Crystal record: PbB2ZrS5O (P1)

PbB2ZrS5O was modelled from PbB2ZrO6 (R-3) by replacing 83.3% of the O by S in an ordered pattern.

We optimised the atoms and lattice with plane-wave r2SCAN in our DFT code. We then ran the hybrid HSE06 (VASP) on the result. For comparison we relaxed it with PBEsol (our DFT code).

Computing times, on virtual CPUs of a shared AMD EPYC server
Method | k-points | One run
r2SCAN (our DFT code) | 6×6×6 | 2.8 min on 1 CPU
PBEsol (our DFT code) | 6×6×6 | 1.7 min on 1 CPU
TASK (VASP) | 6×6×6 | not given
HSEsol (our DFT code) | 4×4×4 | 66 s on 2 CPUs
HSE06 (VASP) | 4×4×4 | not given
One run is the wall time to compute the 10-atom cell from scratch, at fixed geometry with those k-points, plus any analysis of its bands, orbitals and charges, which differs between methods.

Spin-orbit coupling is left out of the properties listed below, though the crystal holds Pb. The formation energy's elemental references include the S8 molecule.

The crystal is triclinic (P1). Its primitive cell in POSCAR format:
PbB2ZrS5O
1.0
2.9286 1.3988 6.5822
-2.9754 1.5887 6.5539
0.1406 -3.7437 6.7657
B S O Zr Pb
2 5 1 1 1
Direct
0.7666 0.7481 0.7683
0.2014 0.2709 0.2368
0.4653 0.7542 0.0809
0.4942 0.347 0.9166
0.7449 0.0442 0.4839
0.3007 0.9612 0.4939
0.0755 0.4452 0.7304
0.9354 0.4427 0.2917
0.534 0.5061 0.4778
0.9819 0.9804 0.0197

Property | r2SCAN | HSE06 | PBEsol
Band gap (eV) | 1.75 | 2.38 | 1.38
Formation energy (eV/atom) | −1.164 | n/a | −1.007
Volume per atom (Å³) | 20.46 | n/a | 19.79
Mean static permittivity | 24.7 | n/a | 25.1
Bulk modulus (GPa) | n/a | n/a | 43

In r2SCAN the gap is indirect; the valence edge is mainly S p; the conduction edge is mainly Zr d.

At 0 K, r2SCAN finds no imaginary vibration at the zone centre. Its r2SCAN energy of mixing from PbB2ZrO6 and PbB2ZrS6 in the R-3 structure is +4 meV/atom.